Computed properties of AgSbS2 (Pnma)

AgSbS2 was built from CuSbS2 (Pnma) by replacing Cu by Ag.

HSE06: hybrid DFT (VASP), gave the structure
r2SCAN: meta-GGA DFT (VASP), relaxed for itself
PET-MAD-S 1.6: machine-learned potential, relaxed for itself
LAK: meta-GGA DFT (VASP), at the HSE06 geometry

Computing times, on virtual CPUs of a shared Intel Xeon server
Method | k-points | One run
HSE06 (VASP) | 3×4×1 | 6.6 min on 16 CPUs
r2SCAN (VASP) | 4×7×2 | 3.2 min on 16 CPUs
LAK (VASP) | 4×7×2 | 16 min on 6 CPUs
r2SCANh (VASP) | 2×4×1 | 2.4 min on 12 CPUs
PET-MAD-S 1.6 | n/a | under 1 s on 1 CPU
One run is the wall time to compute the 16-atom cell from scratch, at fixed geometry with those k-points, plus any analysis of its bands, orbitals and charges, which differs between methods. Semilocal runs correct the energies, forces and stresses of HSE06 (VASP) for a coarse k-mesh, and a single run's time leaves them out.

Spin-orbit coupling is left out of the properties listed below, though the crystal holds Sb. The formation energy's elemental references include the S8 molecule. The HSE06 k-mesh is coarse, which can put its gap about 0.05 eV off.

Band gap (eV): HSE06 gives 1.96, r2SCAN gives 1.47, LAK gives 1.73
Formation energy (eV/atom): HSE06 gives −0.222, r2SCAN gives −0.254, PET-MAD-S 1.6 gives −0.268
Volume per atom (Å³): HSE06 gives 23.96, r2SCAN gives 23.82, PET-MAD-S 1.6 gives 24.04
Bulk modulus (GPa): PET-MAD-S 1.6 gives 34
Harmonic-mean electron mass (m_e): HSE06 gives 0.366, r2SCAN gives 0.363

In HSE06 the gap is nearly direct.

A sample of this composition has been made, with a cell that fits Fm-3m (Razmara et al., 2011).

At 0 K, PET-MAD-S 1.6 finds no imaginary vibration in a supercell of 64 atoms.

data_AgSbS2
_symmetry_space_group_name_H-M 'Pnma'
_symmetry_Int_Tables_number 62
_cell_length_a 6.294
_cell_length_b 3.883
_cell_length_c 15.684
_cell_angle_alpha 90
_cell_angle_beta 90
_cell_angle_gamma 90
loop_
_atom_site_label
_atom_site_fract_x
_atom_site_fract_y
_atom_site_fract_z
S1 0.1835 0.25 0.6659
S2 0.3657 0.25 0.42
Ag1 0.224 0.75 0.3245
Sb1 0.2477 0.25 0.061

Ag has 4 S at 2.56 to 2.61 Å; Sb has 5 S at 2.42 to 3.03 Å.